Trigonal TaMo3Se7Te from first principles

TaMo3Se7Te was derived from NbW3Se7Te (P3m1; itself made from WSe2 by substitution) by replacing W by Mo, then replacing Nb by Ta.

VASP relaxed the cell in r2SCAN+D3(BJ), with PBE PAW potentials (Se, Mo_sv, Te, Ta_pv), a 500 eV cutoff, Gaussian smearing of 0.1 eV. That geometry also served for the hybrid HSE06+D3(BJ) (VASP). A copy was also relaxed with rev-vdW-DF2 (VASP).

Computing times, on virtual CPUs of a shared Intel Xeon server
Method | k-points | One run
r2SCAN+D3(BJ) (VASP) | 12×12×1 | not given
r2SCAN+D3(BJ) (GPAW) | 12×12×1 | 13 min on 8 CPUs
rev-vdW-DF2 (VASP) | 12×12×1 | not given
LAK (VASP) | 12×12×1 | not given
HSE06+D3(BJ) (VASP) | 12×12×1 | not given
One run is the wall time to compute the 12-atom cell from scratch, at fixed geometry with those k-points, plus any analysis of its bands, orbitals and charges, which differs between methods. HSE06+D3(BJ) (VASP) takes its exact exchange from every second k-point along each axis.

HSE06+D3(BJ) tends to make a metal's bands too wide and its moments too large, so a GGA is often nearer to measurement. The density of states is a broadened average over interpolated bands, and can be 20% or more from the value at the Fermi level itself.

Property | Method and value
Formation energy (eV/atom) | r2SCAN+D3(BJ) gives −0.724, rev-vdW-DF2 gives −0.647
Volume per atom (Å³) | r2SCAN+D3(BJ) gives 21.43, rev-vdW-DF2 gives 21.42
Density of states within 0.4 eV of E_F (states/eV per atom) | r2SCAN+D3(BJ) gives 0.22, HSE06+D3(BJ) gives 0.18, rev-vdW-DF2 gives 0.26

It has no band gap in r2SCAN+D3(BJ). It has none in HSE06+D3(BJ) either.

data_TaMo3Se7Te
_symmetry_space_group_name_H-M 'P3m1'
_symmetry_Int_Tables_number 156
_cell_length_a 3.371
_cell_length_b 3.371
_cell_length_c 26.134
_cell_angle_alpha 90
_cell_angle_beta 90
_cell_angle_gamma 120
loop_
_atom_site_label
_atom_site_fract_x
_atom_site_fract_y
_atom_site_fract_z
Se1 0.3333 0.6667 0.4395
Se2 0.6667 0.3333 0.1936
Se3 0.3333 0.6667 0.3145
Se4 0.6667 0.3333 0.0646
Se5 0.6667 0.3333 0.6859
Se6 0.3333 0.6667 0.8053
Se7 0.6667 0.3333 0.5609
Ta1 0.3333 0.6667 0.1292
Te1 0.3333 0.6667 0.9388
Mo1 0.6667 0.3333 0.377
Mo2 0.6667 0.3333 0.867
Mo3 0.3333 0.6667 0.6235